TaVWC3 (Imm2)

This crystal was derived from TaNbWC3 (Imm2; itself made from TaC by substitution) by replacing Nb by V.

Method
The geometry is from PBE (VASP, 520 eV cutoff) under symmetry constraints. Values from the machine-learned potential MACE-MPA-0 follow a separate relaxation.

Computing times, on virtual CPUs of a shared server
Method | k-points | One run
PBE (VASP) | 11×11×11 | 2.1 min on 1 CPU
MACE-MPA-0 | n/a | under 1 s on 1 CPU
One run is the wall time to compute the 6-atom cell from scratch, at fixed geometry with those k-points, plus any analysis of its bands, orbitals and charges, which differs between methods.

The formation energy's elemental references include diamond-cubic C. The plasma energy is the unscreened one, from the bands' slopes on the Fermi surface, which was sampled on a fine grid of its own, and not on the k-mesh. It is not the plasmon's energy, which is shifted by transitions between bands. Among metals that have been measured, Drude fits to optical data mostly come within 10% of such values for simple and noble metals. They are up to about 40% lower for transition metals and their compounds, and lower still for strongly correlated ones. The mean over directions is a root mean square. Spin-orbit coupling can matter with Ta and W: in tests on metals with 5d elements, it lowered the plasma energy by 5% typically and 17% at most. The product ρλ of resistivity and mean free path follows from the Fermi surface alone, which was sampled on a fine grid of its own, and not on the k-mesh. It assumes one mean free path λ for all electrons, and gives neither ρ nor λ by itself. The smaller it is, the less resistivity a thin film's or wire's surfaces add. As a guide to real films it is rough: among metals that have been measured, fits to resistivity against thickness match it for some, and are larger for most, at times tenfold. The mean over directions is a harmonic one. Spin-orbit coupling can matter with Ta and W: in tests on W and Pt, it raised ρλ by 10 to 25%.

Properties
Method | Formation energy (eV/atom) | Volume per atom (Å³) | Drude plasma energy (mean over directions), in eV | Resistivity times mean free path, ρλ (mean over directions), in 10⁻¹⁶ Ω m²
PBE | −0.314 | 10.32 | 6.14 | 7.24
MACE-MPA-0 | −0.333 | 10.28 | n/a | n/a

It has no band gap in PBE, and the states at the Fermi level are mainly V d and W d.

Stability
At 0 K, MACE-MPA-0 finds no imaginary vibration in a supercell of 48 atoms.

Structure
data_TaVWC3
_symmetry_space_group_name_H-M 'Imm2'
_symmetry_Int_Tables_number 44
_cell_length_a 3.079
_cell_length_b 4.358
_cell_length_c 9.226
_cell_angle_alpha 90
_cell_angle_beta 90
_cell_angle_gamma 90
loop_
_atom_site_label
_atom_site_fract_x
_atom_site_fract_y
_atom_site_fract_z
C1 0 0.5 0.0062
C2 0.5 0 0.1649
C3 0 0.5 0.3289
V1 0 0 0.6654
Ta1 0 0 0.3325
W1 0 0 0.0021